Relaxed structures: Sc2TeS

Biaxial strain was applied to Sc2TeS in the (11-20) plane. Positive strain is tensile. Indices refer to the conventional cell of the ordered crystal (R3m). The atoms and the rest of the lattice relaxed, so that the only stress is the imposed one.

Sc2TeS (R3m), relaxed in LDA (GPAW):
{"group": "R3m", "cell": {"a": 3.708, "c": 19.762}, "sites": [["S", "3a", 0, 0, 0.6005], ["Sc", "3a", 0, 0, 0.1972], ["Sc", "3a", 0, 0, 0], ["Te", "3a", 0, 0, 0.4311]]}

Sc2TeS (R3m), relaxed in BEEF-vdW (VASP):
{"group": "R3m", "cell": {"a": 3.819, "c": 20.296}, "sites": [["S", "3a", 0, 0, 0.6011], ["Sc", "3a", 0, 0, 0.1971], ["Sc", "3a", 0, 0, 0.9999], ["Te", "3a", 0, 0, 0.4307]]}

Sc2TeS (R3m), relaxed in r2SCAN+SOC (our DFT code):
{"group": "R3m", "cell": {"a": 3.809, "c": 20.167}, "sites": [["S", "3a", 0, 0, 0.3987], ["Sc", "3a", 0, 0, 0], ["Sc", "3a", 0, 0, 0.803], ["Te", "3a", 0, 0, 0.5694]]}

Sc2TeS (R3m), relaxed in HSE06 (our DFT code):
{"group": "R3m", "cell": {"a": 3.791, "c": 20.063}, "sites": [["S", "3a", 0, 0, 0.3987], ["Sc", "3a", 0, 0, 0.0003], ["Sc", "3a", 0, 0, 0.8029], ["Te", "3a", 0, 0, 0.5693]]}

Sc2TeS (R3m), relaxed in vdW-DF (SIESTA):
{"group": "R3m", "cell": {"a": 3.887, "c": 20.547}, "sites": [["S", "3a", 0, 0, 0.3986], ["Sc", "3a", 0, 0, 0.0003], ["Sc", "3a", 0, 0, 0.8028], ["Te", "3a", 0, 0, 0.5696]]}

Sc2TeS (R3m), -2% biaxial strain in the (11-20) plane, relaxed in r2SCAN (our DFT code):
{"group": "Cm", "cell": {"a": 6.465, "b": 3.864, "c": 6.931, "beta": 108.11}, "sites": [["S", "2a", 0.0999, 0.5, 0.8043], ["Sc", "2a", 0.0007, 0, 0.9993], ["Sc", "2a", 0.1947, 0, 0.5909], ["Te", "2a", 0.4334, 0, 0.2918]]}

Sc2TeS (R3m), -2% biaxial strain in the (11-20) plane, relaxed in PBEsol (our DFT code):
{"group": "Cm", "cell": {"a": 6.364, "b": 3.807, "c": 6.863, "beta": 108.0}, "sites": [["S", "2a", 0.0993, 0.5, 0.8024], ["Sc", "2a", 0.0008, 0, 0.9993], ["Sc", "2a", 0.1946, 0, 0.5918], ["Te", "2a", 0.4341, 0, 0.2929]]}

Sc2TeS (R3m), -2% biaxial strain in the (11-20) plane, relaxed in BEEF-vdW (VASP):
{"group": "Cm", "cell": {"a": 6.483, "b": 3.875, "c": 6.973, "beta": 108.05}, "sites": [["S", "2a", 0.0998, 0.5, 0.8039], ["Sc", "2a", 0.0007, 0, 0.9991], ["Sc", "2a", 0.1947, 0, 0.5913], ["Te", "2a", 0.4336, 0, 0.2921]]}

Sc2TeS (R3m), -2% biaxial strain in the (11-20) plane, relaxed in HSE06 (our DFT code):
{"group": "Cm", "cell": {"a": 6.436, "b": 3.847, "c": 6.895, "beta": 108.13}, "sites": [["S", "2a", 0.0999, 0.5, 0.8044], ["Sc", "2a", 0.0005, 0, 0.9985], ["Sc", "2a", 0.1948, 0, 0.5913], ["Te", "2a", 0.4336, 0, 0.2922]]}

Sc2TeS (R3m), -2% biaxial strain in the (11-20) plane, relaxed in vdW-DF (SIESTA):
{"group": "Cm", "cell": {"a": 6.599, "b": 3.946, "c": 7.063, "beta": 108.15}, "sites": [["S", "2a", 0.1001, 0.5, 0.8048], ["Sc", "2a", 0.0006, 0, 0.9984], ["Sc", "2a", 0.1949, 0, 0.5918], ["Te", "2a", 0.4331, 0, 0.2914]]}

Sc2TeS (R3m), -1% biaxial strain in the (11-20) plane, relaxed in r2SCAN (our DFT code):
{"group": "Cm", "cell": {"a": 6.531, "b": 3.835, "c": 7.002, "beta": 108.11}, "sites": [["S", "2a", 0.1006, 0.5, 0.8041], ["Sc", "2a", 0.0003, 0, 0.9996], ["Sc", "2a", 0.1959, 0, 0.5909], ["Te", "2a", 0.4319, 0, 0.2918]]}

Sc2TeS (R3m), -1% biaxial strain in the (11-20) plane, relaxed in PBEsol (our DFT code):
{"group": "Cm", "cell": {"a": 6.429, "b": 3.777, "c": 6.933, "beta": 108.0}, "sites": [["S", "2a", 0.1, 0.5, 0.8021], ["Sc", "2a", 0.0004, 0, 0.9996], ["Sc", "2a", 0.196, 0, 0.5917], ["Te", "2a", 0.4325, 0, 0.293]]}

Sc2TeS (R3m), -1% biaxial strain in the (11-20) plane, relaxed in BEEF-vdW (VASP):
{"group": "Cm", "cell": {"a": 6.549, "b": 3.846, "c": 7.044, "beta": 108.05}, "sites": [["S", "2a", 0.1005, 0.5, 0.8036], ["Sc", "2a", 0.0003, 0, 0.9994], ["Sc", "2a", 0.196, 0, 0.5913], ["Te", "2a", 0.4321, 0, 0.2921]]}

Sc2TeS (R3m), -1% biaxial strain in the (11-20) plane, relaxed in HSE06 (our DFT code):
{"group": "Cm", "cell": {"a": 6.502, "b": 3.818, "c": 6.966, "beta": 108.13}, "sites": [["S", "2a", 0.1006, 0.5, 0.8041], ["Sc", "2a", 0.0001, 0, 0.9988], ["Sc", "2a", 0.196, 0, 0.5913], ["Te", "2a", 0.4321, 0, 0.2922]]}

Sc2TeS (R3m), -1% biaxial strain in the (11-20) plane, relaxed in vdW-DF (SIESTA):
{"group": "Cm", "cell": {"a": 6.666, "b": 3.917, "c": 7.135, "beta": 108.15}, "sites": [["S", "2a", 0.1008, 0.5, 0.8046], ["Sc", "2a", 0.0001, 0, 0.9987], ["Sc", "2a", 0.1961, 0, 0.5917], ["Te", "2a", 0.4318, 0, 0.2915]]}

Sc2TeS (R3m), +1% biaxial strain in the (11-20) plane, relaxed in r2SCAN (our DFT code):
{"group": "Cm", "cell": {"a": 6.663, "b": 3.785, "c": 7.144, "beta": 108.11}, "sites": [["S", "2a", 0.3981, 0, 0.1963], ["Sc", "2a", 0.0003, 0, 0.9997], ["Sc", "2a", 0.3022, 0.5, 0.4093], ["Te", "2a", 0.0705, 0.5, 0.7083]]}

Sc2TeS (R3m), +1% biaxial strain in the (11-20) plane, relaxed in PBEsol (our DFT code):
{"group": "Cm", "cell": {"a": 6.559, "b": 3.724, "c": 7.073, "beta": 108.0}, "sites": [["S", "2a", 0.3988, 0, 0.1984], ["Sc", "2a", 0.0005, 0, 0.9999], ["Sc", "2a", 0.3017, 0.5, 0.4083], ["Te", "2a", 0.0703, 0.5, 0.707]]}

Sc2TeS (R3m), +1% biaxial strain in the (11-20) plane, relaxed in BEEF-vdW (VASP):
{"group": "Cm", "cell": {"a": 6.681, "b": 3.795, "c": 7.186, "beta": 108.05}, "sites": [["S", "2a", 0.3982, 0, 0.1968], ["Sc", "2a", 0.0004, 0, 0.9998], ["Sc", "2a", 0.302, 0.5, 0.4089], ["Te", "2a", 0.0705, 0.5, 0.7081]]}

Sc2TeS (R3m), +1% biaxial strain in the (11-20) plane, relaxed in HSE06 (our DFT code):
{"group": "Cm", "cell": {"a": 6.633, "b": 3.768, "c": 7.107, "beta": 108.13}, "sites": [["S", "2a", 0.3981, 0, 0.1963], ["Sc", "2a", 0.0007, 0, 0.0007], ["Sc", "2a", 0.302, 0.5, 0.4088], ["Te", "2a", 0.0704, 0.5, 0.7079]]}

Sc2TeS (R3m), +1% biaxial strain in the (11-20) plane, relaxed in vdW-DF (SIESTA):
{"group": "Cm", "cell": {"a": 6.801, "b": 3.864, "c": 7.279, "beta": 108.15}, "sites": [["S", "2a", 0.398, 0, 0.1959], ["Sc", "2a", 0.0006, 0, 0.0004], ["Sc", "2a", 0.3018, 0.5, 0.4082], ["Te", "2a", 0.0708, 0.5, 0.709]]}

Sc2TeS (R3m), +2% biaxial strain in the (11-20) plane, relaxed in r2SCAN (our DFT code):
{"group": "Cm", "cell": {"a": 6.729, "b": 3.762, "c": 7.214, "beta": 108.11}, "sites": [["S", "2a", 0.3976, 0, 0.1965], ["Sc", "2a", 0.0006, 0, 0.9994], ["Sc", "2a", 0.3016, 0.5, 0.4093], ["Te", "2a", 0.0715, 0.5, 0.7084]]}

Sc2TeS (R3m), +2% biaxial strain in the (11-20) plane, relaxed in PBEsol (our DFT code):
{"group": "Cm", "cell": {"a": 6.623, "b": 3.7, "c": 7.143, "beta": 108.0}, "sites": [["S", "2a", 0.3983, 0, 0.1986], ["Sc", "2a", 0.0008, 0, 0.9996], ["Sc", "2a", 0.3008, 0.5, 0.4084], ["Te", "2a", 0.0713, 0.5, 0.707]]}

Sc2TeS (R3m), +2% biaxial strain in the (11-20) plane, relaxed in LDA (GPAW):
{"group": "Cm", "cell": {"a": 6.552, "b": 3.659, "c": 7.064, "beta": 108.01}, "sites": [["S", "2a", 0.3984, 0, 0.1989], ["Sc", "2a", 0.0009, 0, 0.9996], ["Sc", "2a", 0.3006, 0.5, 0.4084], ["Te", "2a", 0.0713, 0.5, 0.7067]]}

Sc2TeS (R3m), +2% biaxial strain in the (11-20) plane, relaxed in BEEF-vdW (VASP):
{"group": "Cm", "cell": {"a": 6.747, "b": 3.772, "c": 7.258, "beta": 108.05}, "sites": [["S", "2a", 0.3977, 0, 0.1969], ["Sc", "2a", 0.0008, 0, 0.9995], ["Sc", "2a", 0.3013, 0.5, 0.4091], ["Te", "2a", 0.0715, 0.5, 0.7082]]}

Sc2TeS (R3m), +2% biaxial strain in the (11-20) plane, relaxed in r2SCAN+SOC (our DFT code):
{"group": "Cm", "cell": {"a": 6.729, "b": 3.762, "c": 7.215, "beta": 108.11}, "sites": [["S", "2a", 0.3976, 0, 0.1965], ["Sc", "2a", 0.0006, 0, 0.9995], ["Sc", "2a", 0.3015, 0.5, 0.4092], ["Te", "2a", 0.0714, 0.5, 0.7084]]}

Sc2TeS (R3m), +2% biaxial strain in the (11-20) plane, relaxed in HSE06 (our DFT code):
{"group": "Cm", "cell": {"a": 6.699, "b": 3.745, "c": 7.177, "beta": 108.13}, "sites": [["S", "2a", 0.3975, 0, 0.1964], ["Sc", "2a", 0.001, 0, 0.0004], ["Sc", "2a", 0.3013, 0.5, 0.4088], ["Te", "2a", 0.0713, 0.5, 0.708]]}

Sc2TeS (R3m), +2% biaxial strain in the (11-20) plane, relaxed in vdW-DF (SIESTA):
{"group": "Cm", "cell": {"a": 6.868, "b": 3.839, "c": 7.351, "beta": 108.15}, "sites": [["S", "2a", 0.3975, 0, 0.1961], ["Sc", "2a", 0.0011, 0, 0.0001], ["Sc", "2a", 0.3011, 0.5, 0.4085], ["Te", "2a", 0.0715, 0.5, 0.709]]}

Sc2TeS (R3m), +2% biaxial strain in the (11-20) plane, other dimensions held, relaxed in r2SCAN (our DFT code):
{"group": "Cm", "cell": {"a": 6.729, "b": 3.809, "c": 7.214, "beta": 108.11}, "sites": [["S", "2a", 0.3979, 0, 0.1961], ["Sc", "2a", 0.0004, 0, 0.9999], ["Sc", "2a", 0.3021, 0.5, 0.4091], ["Te", "2a", 0.0707, 0.5, 0.7086]]}

Sc2TeS (R3m), +2% biaxial strain in the (11-20) plane, other dimensions held, relaxed in PBEsol (our DFT code):
{"group": "Cm", "cell": {"a": 6.623, "b": 3.749, "c": 7.143, "beta": 108.0}, "sites": [["S", "2a", 0.3987, 0, 0.1982], ["Sc", "2a", 0.0006, 0, 0.0001], ["Sc", "2a", 0.3015, 0.5, 0.4081], ["Te", "2a", 0.0704, 0.5, 0.7072]]}

Sc2TeS (R3m), +2% biaxial strain in the (11-20) plane, other dimensions held, relaxed in BEEF-vdW (VASP):
{"group": "Cm", "cell": {"a": 6.747, "b": 3.819, "c": 7.258, "beta": 108.05}, "sites": [["S", "2a", 0.3981, 0, 0.1965], ["Sc", "2a", 0.0006, 0, 0], ["Sc", "2a", 0.3019, 0.5, 0.4088], ["Te", "2a", 0.0707, 0.5, 0.7084]]}

Sc2TeS (R3m), +2% biaxial strain in the (11-20) plane, other dimensions held, relaxed in HSE06 (our DFT code):
{"group": "Cm", "cell": {"a": 6.699, "b": 3.792, "c": 7.177, "beta": 108.13}, "sites": [["S", "2a", 0.3979, 0, 0.196], ["Sc", "2a", 0.0008, 0, 0.0009], ["Sc", "2a", 0.3019, 0.5, 0.4085], ["Te", "2a", 0.0706, 0.5, 0.7082]]}

Sc2TeS (R3m), +2% biaxial strain in the (11-20) plane, other dimensions held, relaxed in vdW-DF (SIESTA):
{"group": "Cm", "cell": {"a": 6.868, "b": 3.888, "c": 7.351, "beta": 108.15}, "sites": [["S", "2a", 0.3978, 0, 0.1957], ["Sc", "2a", 0.0009, 0, 0.0006], ["Sc", "2a", 0.3018, 0.5, 0.4083], ["Te", "2a", 0.0707, 0.5, 0.709]]}
